Relaxed structures: CuSbS2

In CuSbS2, one Cu atom in 8 was replaced by Pd, Pt or Au. All runs used one cell of 32 atoms, in which the atoms and the lattice relaxed.

CuSbS2 (Pnma), relaxed in PBEsol:
{"group": "Pnma", "cell": {"a": 6.012, "b": 3.767, "c": 14.139}, "sites": [["Cu", "4c", 0.2472, 0.25, 0.1715], ["S", "4c", 0.122, 0.25, 0.3222], ["S", "4c", 0.1251, 0.75, 0.0961], ["Sb", "4c", 0.2226, 0.75, 0.4405]]}

Pd substituting for Cu in CuSbS2 (Pnma), 1 in 8, relaxed in r2SCAN:
32
Lattice="-6.1197 3.7807 -0.0149 6.1197 3.7807 0.0149 -0.0338 -3.7807 -14.6348" pbc="T T T"
Sb -4.492 0.945 -13.659
Sb 1.615 0.945 -13.63
S -0.773 -2.835 -13.179
S -0.766 0.945 -13.145
Cu -1.538 -0.95 -12.09
Cu -1.538 2.84 -12.09
S 2.298 -0.954 -12.007
S 2.298 2.844 -12.007
S -0.771 -0.953 -9.941
S -0.771 2.843 -9.941
Cu 1.516 -0.965 -9.844
Cu 1.516 2.856 -9.844
S -3.84 0.945 -8.75
S 2.273 0.945 -8.82
Sb -1.429 0.945 -8.295
Sb 4.659 0.945 -8.278
Sb -4.772 2.873 -6.35
Sb 1.348 2.798 -6.335
S 3.76 2.772 -5.921
S -2.359 2.899 -5.936
Pd -1.518 0.945 -4.9
Cu -1.589 4.726 -4.799
S 0.853 0.945 -4.655
S 0.726 4.726 -4.706
S -2.318 0.945 -2.588
S -2.301 4.726 -2.604
Cu 1.54 0.945 -2.474
Cu 1.518 4.726 -2.543
S 0.747 2.842 -1.457
S 0.747 6.609 -1.457
Sb -1.648 2.825 -0.963
Sb 4.472 2.846 -0.948

Pd substituting for Cu in CuSbS2 (Pnma), 1 in 8, relaxed in PBEsol:
32
Lattice="-6.0583 3.7927 -0.0219 6.0583 3.7927 0.0219 -0.0517 -3.7927 -14.029" pbc="T T T"
Sb -4.399 0.948 -13.191
Sb 1.624 0.948 -13.176
S -0.77 -2.845 -12.66
S -0.794 0.948 -12.664
Cu -1.532 -0.954 -11.629
Cu -1.532 2.851 -11.629
S 2.269 -0.954 -11.513
S 2.269 2.85 -11.513
S -0.779 -0.946 -9.504
S -0.779 2.842 -9.504
Cu 1.471 -0.968 -9.393
Cu 1.471 2.864 -9.393
S 2.227 0.948 -8.426
S -3.843 0.948 -8.322
Sb 4.649 0.948 -7.858
Sb -1.419 0.948 -7.732
Sb 1.264 2.807 -6.181
Sb -4.794 2.882 -6.203
S 3.683 2.738 -5.704
S -2.376 2.951 -5.726
Pd -1.506 0.948 -4.844
Cu -1.568 4.741 -4.584
S 0.822 0.948 -4.466
S 0.689 4.741 -4.527
S -2.258 0.948 -2.552
S -2.282 4.741 -2.456
Cu 1.547 4.741 -2.43
Cu 1.526 0.948 -2.322
S 0.771 2.865 -1.356
S 0.771 6.617 -1.356
Sb -1.654 2.813 -0.835
Sb 4.404 2.876 -0.813

Pd substituting for Cu in CuSbS2 (Pnma), 1 in 8, relaxed in r2SCAN+D3(BJ):
32
Lattice="-6.0713 3.7568 -0.0148 6.0713 3.7568 0.0148 -0.0338 -3.7568 -14.4409" pbc="T T T"
Sb -4.432 0.939 -13.518
Sb 1.624 0.939 -13.489
S -0.763 -2.818 -13.027
S -0.757 0.939 -12.993
Cu -1.523 -0.944 -11.936
S 2.278 -0.948 -11.855
Cu -1.523 2.823 -11.936
S 2.278 2.826 -11.855
S -0.767 -0.945 -9.803
S -0.767 2.823 -9.803
Cu 1.505 -0.961 -9.709
Cu 1.505 2.839 -9.709
S 2.262 0.939 -8.687
S -3.809 0.939 -8.606
Sb -1.396 0.939 -8.142
Sb 4.647 0.939 -8.132
Sb 1.313 2.782 -6.293
Sb -4.758 2.853 -6.307
S 3.723 2.753 -5.863
S -2.348 2.883 -5.877
Pd -1.504 0.939 -4.838
Cu -1.576 4.696 -4.735
S 0.719 4.696 -4.654
S 0.853 0.939 -4.6
S -2.281 4.696 -2.561
S -2.297 0.939 -2.548
Cu 1.503 4.696 -2.509
Cu 1.525 0.939 -2.434
S 0.736 2.827 -1.417
S 0.736 6.565 -1.417
Sb -1.659 2.806 -0.91
Sb 4.412 2.829 -0.895

Pt substituting for Cu in CuSbS2 (Pnma), 1 in 8, relaxed in r2SCAN:
32
Lattice="-6.1319 3.7845 -0.0154 6.1319 3.7845 0.0154 -0.0358 -3.7845 -14.6964" pbc="T T T"
Sb 1.585 0.946 -13.677
Sb -4.529 0.946 -13.625
S -0.793 -2.838 -13.167
S -0.798 0.946 -13.181
Cu -1.564 -0.942 -12.111
Cu -1.564 2.835 -12.111
S 2.277 -0.921 -12.015
S 2.277 2.813 -12.015
S -0.823 -0.995 -9.955
S -0.823 2.887 -9.955
Cu 1.442 -0.877 -9.862
Cu 1.442 2.769 -9.862
S -3.972 0.946 -8.924
Sb -1.575 0.946 -8.722
S 2.213 0.946 -8.678
Sb 4.531 0.946 -7.8
Sb 1.247 2.771 -6.383
Sb -4.885 2.905 -6.399
Pt -0.883 0.946 -6.286
S 3.884 2.705 -5.91
S -2.248 2.971 -5.925
S 0.806 4.731 -4.664
S 0.926 0.946 -4.614
Cu -1.46 4.731 -4.627
S -2.27 0.946 -2.578
S -2.344 4.731 -2.546
Cu 1.574 4.731 -2.492
Cu 1.5 0.946 -2.381
S 0.733 2.862 -1.403
S 0.733 6.599 -1.403
Sb -1.672 2.808 -0.944
Sb 4.46 2.868 -0.929

Pt substituting for Cu in CuSbS2 (Pnma), 1 in 8, relaxed in PBEsol:
32
Lattice="-6.0615 3.759 -0.0293 6.0615 3.759 0.0293 -0.0694 -3.759 -14.3373" pbc="T T T"
Sb -4.474 0.94 -13.422
Sb 1.574 0.94 -13.436
S -0.842 -2.819 -12.926
S -0.844 0.94 -12.92
Cu -1.597 -0.937 -11.875
Cu -1.597 2.817 -11.875
S 2.206 -0.921 -11.737
S 2.206 2.801 -11.737
S -0.843 -1.022 -9.751
S -0.843 2.902 -9.751
Cu 1.394 -0.874 -9.609
Cu 1.394 2.753 -9.609
S -3.988 0.94 -8.661
Sb -1.57 0.94 -8.505
S 2.162 0.94 -8.456
Sb 4.53 0.94 -7.612
Sb 1.233 2.766 -6.271
Sb -4.829 2.872 -6.3
Pt -0.901 0.94 -6.066
S -2.217 2.936 -5.762
S 3.844 2.702 -5.733
S 0.936 0.94 -4.482
Cu -1.448 4.699 -4.517
S 0.793 4.699 -4.53
S -2.23 0.94 -2.508
S -2.324 4.699 -2.46
Cu 1.572 4.699 -2.389
Cu 1.476 0.94 -2.278
S 0.734 2.848 -1.305
S 0.734 6.55 -1.305
Sb -1.706 2.786 -0.821
Sb 4.356 2.853 -0.791

Pt substituting for Cu in CuSbS2 (Pnma), 1 in 8, relaxed in r2SCAN+D3(BJ):
32
Lattice="-6.0843 3.7601 -0.026 6.0843 3.7601 0.026 -0.0613 -3.7601 -14.5205" pbc="T T T"
Sb 1.571 0.94 -13.556
Sb -4.489 0.94 -13.514
S -0.803 -2.82 -13.043
S -0.815 0.94 -13.049
Cu -1.576 -0.939 -11.986
Cu -1.576 2.819 -11.986
S 2.233 -0.915 -11.881
S 2.233 2.795 -11.881
S -0.843 -1.005 -9.843
S -0.843 2.885 -9.843
Cu 1.408 -0.869 -9.746
Cu 1.408 2.749 -9.746
S -3.973 0.94 -8.807
Sb -1.583 0.94 -8.619
S 2.187 0.94 -8.568
Sb 4.504 0.94 -7.691
Sb 1.222 2.757 -6.32
Sb -4.862 2.883 -6.346
Pt -0.903 0.94 -6.189
S 3.829 2.694 -5.808
S -2.255 2.946 -5.834
Cu -1.457 4.7 -4.563
S 0.796 4.7 -4.604
S 0.914 0.94 -4.544
S -2.229 0.94 -2.569
S -2.327 4.7 -2.497
Cu 1.58 4.7 -2.46
Cu 1.483 0.94 -2.336
S 0.729 2.85 -1.36
S 0.729 6.55 -1.36
Sb -1.679 2.782 -0.902
Sb 4.405 2.858 -0.876

Au substituting for Cu in CuSbS2 (Pnma), 1 in 8, relaxed in r2SCAN:
32
Lattice="-6.1184 3.8045 -0.0074 6.1184 3.8045 0.0074 -0.0169 -3.8045 -14.6447" pbc="T T T"
Sb -4.514 0.951 -13.669
Sb 1.617 0.951 -13.638
S -0.796 -2.853 -13.19
S -0.769 0.951 -13.151
Cu -1.552 -0.952 -12.1
Cu -1.552 2.855 -12.1
S 2.282 -0.958 -12.03
S 2.282 2.861 -12.03
Cu 1.509 -0.961 -9.869
S -0.779 -0.949 -9.949
S -0.779 2.852 -9.949
Cu 1.509 2.863 -9.869
S -3.838 0.951 -8.799
S 2.276 0.951 -8.835
Sb -1.429 0.951 -8.333
Sb 4.662 0.951 -8.295
Sb 1.425 2.845 -6.396
Sb -4.694 2.862 -6.403
S 3.824 2.789 -6.006
S -2.294 2.918 -6.014
Cu -1.528 4.756 -4.786
S 1.003 0.951 -4.706
S 0.772 4.756 -4.741
Au -1.389 0.951 -4.635
S -2.287 4.756 -2.609
S -2.426 0.951 -2.457
Cu 1.548 0.951 -2.452
Cu 1.41 4.756 -2.543
S 0.717 2.847 -1.461
S 0.717 6.664 -1.461
Sb 4.46 2.827 -0.917
Sb -1.658 2.88 -0.924

Au substituting for Cu in CuSbS2 (Pnma), 1 in 8, relaxed in PBEsol:
32
Lattice="-6.0431 3.7777 -0.0105 6.0431 3.7777 0.0105 -0.0245 -3.7777 -14.2327" pbc="T T T"
Sb -4.417 0.944 -13.386
Sb 1.64 0.944 -13.358
S -0.807 -2.833 -12.869
S -0.775 0.944 -12.835
Cu -1.54 -0.944 -11.797
Cu -1.54 2.833 -11.797
S 2.248 -0.95 -11.699
S 2.248 2.839 -11.699
S -0.773 -0.938 -9.674
S -0.773 2.827 -9.674
Cu 1.484 -0.952 -9.564
Cu 1.484 2.841 -9.564
S -3.819 0.944 -8.499
S 2.232 0.944 -8.539
Sb -1.377 0.944 -8.007
Sb 4.651 0.944 -7.986
Sb -4.696 2.845 -6.309
Sb 1.347 2.822 -6.299
S 3.779 2.767 -5.872
S -2.264 2.9 -5.883
Cu -1.521 4.722 -4.672
Au -1.386 0.944 -4.575
S 0.995 0.944 -4.559
S 0.746 4.722 -4.609
S -2.252 4.722 -2.524
S -2.382 0.944 -2.391
Cu 1.405 4.722 -2.444
Cu 1.536 0.944 -2.335
S 0.729 2.834 -1.358
S 0.729 6.61 -1.358
Sb 4.361 2.809 -0.789
Sb -1.682 2.857 -0.799

Au substituting for Cu in CuSbS2 (Pnma), 1 in 8, relaxed in r2SCAN+D3(BJ):
32
Lattice="-6.0679 3.7776 0.0002 6.0679 3.7776 -0.0002 0.0011 -3.7776 -14.4614" pbc="T T T"
Sb -4.442 0.944 -13.537
Sb 1.641 0.944 -13.51
S -0.774 -2.833 -13.044
S -0.742 0.944 -13.003
S 2.278 -0.952 -11.894
Cu -1.519 -0.946 -11.947
Cu -1.519 2.835 -11.947
S 2.278 2.841 -11.894
S -0.755 -0.942 -9.814
S -0.755 2.831 -9.814
Cu 1.518 -0.954 -9.749
Cu 1.518 2.843 -9.749
S -3.781 0.944 -8.669
S 2.282 0.944 -8.713
Sb -1.373 0.944 -8.181
Sb 4.667 0.944 -8.156
Sb -4.662 2.837 -6.369
Sb 1.406 2.829 -6.369
S 3.805 2.78 -5.953
S -2.263 2.886 -5.953
S 1.022 0.944 -4.672
Cu -1.516 4.722 -4.728
S 0.771 4.722 -4.701
Au -1.349 0.944 -4.525
S -2.273 4.722 -2.568
Cu 1.369 4.722 -2.513
S -2.431 0.944 -2.407
Cu 1.52 0.944 -2.423
S 0.695 2.826 -1.423
S 0.695 6.618 -1.423
Sb 4.389 2.804 -0.867
Sb -1.679 2.862 -0.867
